LaPbSOCl (Pm)

This crystal was modelled from LaPbO2Cl (P21/m) by replacing 50% of the O by S in an ordered pattern.

We optimised the atoms and lattice with plane-wave HSE06 in our DFT code, keeping the symmetry. For comparison we relaxed it with r2SCAN (our DFT code), the machine-learned potential SevenNet-0+D3(BJ) and r2SCAN+rVV10 (our DFT code).

Computing times, on virtual CPUs of a shared Intel Xeon server
Method | k-points | One run
HSE06 (our DFT code) | 3×4×2 | 5.9 min on 1 CPU
r2SCAN (our DFT code) | 4×6×3 | 2.7 min on 2 CPUs
r2SCAN+rVV10 (our DFT code) | 4×6×3 | 2.7 min on 1 CPU
HSE12 (VASP) | 2×4×2 | not given
SevenNet-0+D3(BJ) | n/a | under 1 s on 1 CPU
One run is the wall time to compute the 10-atom cell from scratch, at fixed geometry with those k-points, plus any analysis of its bands, orbitals and charges, which differs between methods. Semilocal runs correct the energies, forces and stresses of HSE06 (our DFT code) for a coarse k-mesh, and a single run's time leaves them out.

An atom moved by 1.6 Å as the cell relaxed, so its bonds may not be those that it was built with. The cell's proportions changed by 35% as it relaxed. Spin-orbit coupling is left out of the properties listed below, though the crystal holds Pb. The formation energy's elemental references include the S8 molecule. The HSE06 k-mesh is coarse, which can put its gap about 0.05 eV off.

The crystal is monoclinic (Pm). Its primitive cell in extended XYZ format, in Å:
10
Lattice="7.026 0 -0.9695 0 4.1382 0 -3.6302 0 9.5867" pbc="T T T"
S 0.593 3.104 1.882
S 3.933 3.104 4.862
O -3.25 1.035 8.986
O 5.555 1.035 2.612
Cl 3.85 3.104 0.702
Cl -0.148 1.035 7.556
La -2.221 3.104 8.61
La 5.902 1.035 0.183
Pb -0.568 3.104 4.484
Pb 3.331 1.035 3.209

La has 3 Cl at 2.96 to 3.28, 2 O at 2.31 to 2.45 and 2 S at 2.79 to 2.97 Å.

At 0 K, HSE06 finds no imaginary vibration at the zone centre.

Property | HSE06 | r2SCAN | SevenNet-0+D3(BJ) | r2SCAN+rVV10
Band gap (eV) | 3.23 | 2.72 | n/a | 2.63
Formation energy (eV/atom) | −2.009 | −2.149 | −2.018 | −2.184
Volume per atom (Å³) | 26.42 | 26.25 | 25.19 | 25.59
Bulk modulus (GPa) | n/a | n/a | 40 | n/a
Harmonic-mean electron mass (m_e) | n/a | 1.187 | n/a | 0.983
Harmonic-mean hole mass (m_e) | n/a | 2.26 | n/a | n/a

In HSE06 the gap is nearly direct.